Co9AuSn2 (P-3m1)

Co9AuSn2 was derived from Ni9AuSn2 (P-3m1; itself made from Ni3Sn by substitution) by replacing Ni by Co.

Our DFT code relaxed the cell in PBEsol, with our DFT code's soft PAW datasets, plane waves to 420 eV, Gaussian smearing of 0.1 eV. That geometry also served for the hybrid HSE06 (our DFT code). A copy was also relaxed with the machine-learned potential MACE-MPA-0.

Computing times, on virtual CPUs of a shared AMD EPYC server
Method | k-points | One run
PBEsol (our DFT code) | 9×9×3 | 87 s on 1 CPU
r2SCAN (VASP) | 9×9×3 | not given
HSE06 (our DFT code) | 9×9×3 | 1.8 min on 16 CPUs
HSE12s (our DFT code) | 9×9×3 | 3.5 min on 16 CPUs
MACE-MPA-0 | n/a | under 1 s on 1 CPU
One run is the wall time to compute the 12-atom cell from scratch, at fixed geometry with those k-points, plus any analysis of its bands, orbitals and charges, which differs between methods.

A machine-learned potential finds that this structure, once disturbed, distorts and gains at least 53 meV per atom. HSE06 tends to make a metal's bands too wide and its moments too large, so a GGA is often nearer to measurement. The density of states is a broadened average over interpolated bands, and can be 20% or more from the value at the Fermi level itself. Bulk Co9AuSn2 was computed with parallel spins. At its relaxed geometry under PBEsol, one antiparallel start ends about 25 meV per magnetic atom higher, and no other order was tried.

data_Co9AuSn2
_symmetry_space_group_name_H-M 'P-3m1'
_symmetry_Int_Tables_number 164
_cell_length_a 4.116
_cell_length_b 4.116
_cell_length_c 10.201
_cell_angle_alpha 90
_cell_angle_beta 90
_cell_angle_gamma 120
loop_
_atom_site_label
_atom_site_fract_x
_atom_site_fract_y
_atom_site_fract_z
Co1 0 0 0.5
Co2 0.6667 0.3333 0.4149
Co3 0.6667 0.3333 0.1493
Co4 0 0 0.251
Co5 0.3333 0.6667 0.0933
Sn1 0.3333 0.6667 0.3382
Au1 0 0 0

Property | PBEsol | HSE06 | MACE-MPA-0
Formation energy (eV/atom) | 0.163 | n/a | 0.176
Spin moment per atom (μB) | 1.04 | 1.29 | n/a
Volume per atom (Å³) | 12.47 | n/a | 12.97
Density of states within 0.4 eV of E_F (states/eV per atom) | 1.36 | 0.28 | n/a

It has no band gap in PBEsol, and the states at the Fermi level are mainly Co d. It has none in HSE06 or HSE12s either.

At 0 K, MACE-MPA-0 finds almost no stiffness against one strain. In PBEsol it is unstable against its elements.